Crystal record: Na6SiTe (Pmmm)

This crystal was built from Na6CS (Pmmm; itself made from Li3N by substitution) by replacing S by Te, then replacing C by Si.

Structure relaxed by PBEsol in the program GPAW. Relaxed separately: the machine-learned potential PET-OMAD-S.

Computing times, on virtual CPUs of a shared server
Method | k-points | One run
PBEsol (GPAW) | 8×7×5 | 2.7 min on 4 CPUs
PET-OMAD-S | n/a | under 1 s on 1 CPU
One run is the wall time to compute the 8-atom cell from scratch, at fixed geometry with those k-points, plus any analysis of its bands, orbitals and charges, which differs between methods.

A machine-learned potential finds that this structure, once disturbed, distorts and gains at least 65 meV per atom. The density of states is a broadened average over interpolated bands, and can be 20% or more from the value at the Fermi level itself. The k-mesh alone can make changes of about 3% in the density of states, so its trend here is hardly resolved.

data_Na6SiTe
_symmetry_space_group_name_H-M 'Pmmm'
_symmetry_Int_Tables_number 47
_cell_length_a 5.407
_cell_length_b 5.864
_cell_length_c 9.373
_cell_angle_alpha 90
_cell_angle_beta 90
_cell_angle_gamma 90
loop_
_atom_site_label
_atom_site_fract_x
_atom_site_fract_y
_atom_site_fract_z
Si1 0.5 0 0.5
Na1 0 0.5 0
Na2 0.5 0 0.1878
Na3 0 0 0.3495
Na4 0.5 0.5 0.5
Te1 0 0 0

At 0 K, PET-OMAD-S finds it unstable, with imaginary vibration at the zone centre (down to 58i cm⁻¹).

Formation energy (eV/atom): PBEsol gives −0.175, PET-OMAD-S gives −0.173
Volume per atom (Å³): PBEsol gives 37.15, PET-OMAD-S gives 37.22
Density of states at E_F (states/eV per atom): PBEsol gives 0.27

It has no band gap in PBEsol, and the states at the Fermi level are mainly Si p. Local-orbital PBE in the program CP2K has no result, as its relaxation didn't settle in 14 steps.